Relaxed structures: B2NAs

In B2NAs, every As atom was replaced by P or Sb. Each began in the structure of B2NAs, and the atoms and the lattice relaxed within its symmetry.

B2NAs (Amm2), unstable to distortion according to a learned potential, relaxed in r2SCAN+D3(BJ):
{"group": "Amm2", "cell": {"a": 7.216, "b": 2.914, "c": 15.52}, "sites": [["As", "2a", 0, 0, 0.2083], ["As", "2a", 0, 0, 0.893], ["As", "2b", 0.5, 0, 0.4509], ["B", "2a", 0, 0, 0.0125], ["B", "2a", 0, 0, 0.3257], ["B", "2a", 0, 0, 0.6389], ["B", "2b", 0.5, 0, 0.2276], ["B", "2b", 0.5, 0, 0.5856], ["B", "2b", 0.5, 0, 0.8707], ["N", "2a", 0, 0, 0.5485], ["N", "2b", 0.5, 0, 0.1306], ["N", "2b", 0.5, 0, 0.7746]]}

B2NAs (Amm2), unstable to distortion according to a learned potential, relaxed in rVV10:
{"group": "Amm2", "cell": {"a": 7.269, "b": 2.943, "c": 15.674}, "sites": [["As", "2a", 0, 0, 0.2081], ["As", "2a", 0, 0, 0.8929], ["As", "2b", 0.5, 0, 0.4509], ["B", "2a", 0, 0, 0.0124], ["B", "2a", 0, 0, 0.3255], ["B", "2a", 0, 0, 0.6385], ["B", "2b", 0.5, 0, 0.2275], ["B", "2b", 0.5, 0, 0.5861], ["B", "2b", 0.5, 0, 0.8704], ["N", "2a", 0, 0, 0.5485], ["N", "2b", 0.5, 0, 0.131], ["N", "2b", 0.5, 0, 0.7748]]}

B2NP (Amm2), unstable to distortion according to a learned potential, relaxed in r2SCAN+D3(BJ):
{"group": "Amm2", "cell": {"a": 7.053, "b": 2.831, "c": 15.058}, "sites": [["B", "2a", 0, 0, 0.3554], ["B", "2a", 0, 0, 0.6716], ["B", "2a", 0, 0, 0.988], ["B", "2b", 0.5, 0, 0.1273], ["B", "2b", 0.5, 0, 0.4207], ["B", "2b", 0.5, 0, 0.7742], ["N", "2a", 0, 0, 0.4492], ["N", "2b", 0.5, 0, 0.2265], ["N", "2b", 0.5, 0, 0.8741], ["P", "2a", 0, 0, 0.1067], ["P", "2a", 0, 0, 0.7881], ["P", "2b", 0.5, 0, 0.5515]]}

B2NP (Amm2), unstable to distortion according to a learned potential, relaxed in rVV10:
{"group": "Amm2", "cell": {"a": 7.126, "b": 2.853, "c": 15.155}, "sites": [["B", "2a", 0, 0, 0.0117], ["B", "2a", 0, 0, 0.3284], ["B", "2a", 0, 0, 0.6447], ["B", "2b", 0.5, 0, 0.2257], ["B", "2b", 0.5, 0, 0.5791], ["B", "2b", 0.5, 0, 0.873], ["N", "2a", 0, 0, 0.5509], ["N", "2b", 0.5, 0, 0.1259], ["N", "2b", 0.5, 0, 0.7738], ["P", "2a", 0, 0, 0.2118], ["P", "2a", 0, 0, 0.8932], ["P", "2b", 0.5, 0, 0.4485]]}

B2NSb (Amm2), unstable to distortion according to a learned potential, relaxed in r2SCAN+D3(BJ):
{"group": "Amm2", "cell": {"a": 6.703, "b": 2.689, "c": 22.589}, "sites": [["B", "2a", 0, 0, 0.2901], ["B", "2a", 0, 0, 0.5657], ["B", "2a", 0, 0, 0.9737], ["B", "2b", 0.5, 0, 0.2785], ["B", "2b", 0.5, 0, 0.6854], ["B", "2b", 0.5, 0, 0.8715], ["N", "2a", 0, 0, 0.5032], ["N", "2b", 0.5, 0, 0.2142], ["N", "2b", 0.5, 0, 0.8092], ["Sb", "2a", 0, 0, 0.1472], ["Sb", "2a", 0, 0, 0.8748], ["Sb", "2b", 0.5, 0, 0.4531]]}

B2NSb (Amm2), unstable to distortion according to a learned potential, relaxed in rVV10:
{"group": "Amm2", "cell": {"a": 6.832, "b": 2.719, "c": 22.688}, "sites": [["B", "2a", 0, 0, 0.2879], ["B", "2a", 0, 0, 0.5654], ["B", "2a", 0, 0, 0.9735], ["B", "2b", 0.5, 0, 0.2788], ["B", "2b", 0.5, 0, 0.6856], ["B", "2b", 0.5, 0, 0.8721], ["N", "2a", 0, 0, 0.5029], ["N", "2b", 0.5, 0, 0.2145], ["N", "2b", 0.5, 0, 0.8098], ["Sb", "2a", 0, 0, 0.1478], ["Sb", "2a", 0, 0, 0.8739], ["Sb", "2b", 0.5, 0, 0.4546]]}

B2NSb (Amm2), held on the lattice of B2NAs, relaxed in r2SCAN+D3(BJ):
{"group": "Amm2", "cell": {"a": 7.217, "b": 2.914, "c": 15.521}, "sites": [["B", "2a", 0, 0, 0.2831], ["B", "2a", 0, 0, 0.588], ["B", "2a", 0, 0, 0.9793], ["B", "2b", 0.5, 0, 0.2682], ["B", "2b", 0.5, 0, 0.6362], ["B", "2b", 0.5, 0, 0.9024], ["N", "2a", 0, 0, 0.5026], ["N", "2b", 0.5, 0, 0.1755], ["N", "2b", 0.5, 0, 0.811], ["Sb", "2a", 0, 0, 0.1654], ["Sb", "2a", 0, 0, 0.8575], ["Sb", "2b", 0.5, 0, 0.4974]]}

B2NSb (Amm2), held on the lattice of B2NAs, relaxed in rVV10:
{"group": "Amm2", "cell": {"a": 7.273, "b": 2.943, "c": 15.674}, "sites": [["B", "2a", 0, 0, 0.2831], ["B", "2a", 0, 0, 0.588], ["B", "2a", 0, 0, 0.9793], ["B", "2b", 0.5, 0, 0.268], ["B", "2b", 0.5, 0, 0.6363], ["B", "2b", 0.5, 0, 0.9022], ["N", "2a", 0, 0, 0.5028], ["N", "2b", 0.5, 0, 0.1757], ["N", "2b", 0.5, 0, 0.8112], ["Sb", "2a", 0, 0, 0.1653], ["Sb", "2a", 0, 0, 0.8575], ["Sb", "2b", 0.5, 0, 0.4973]]}
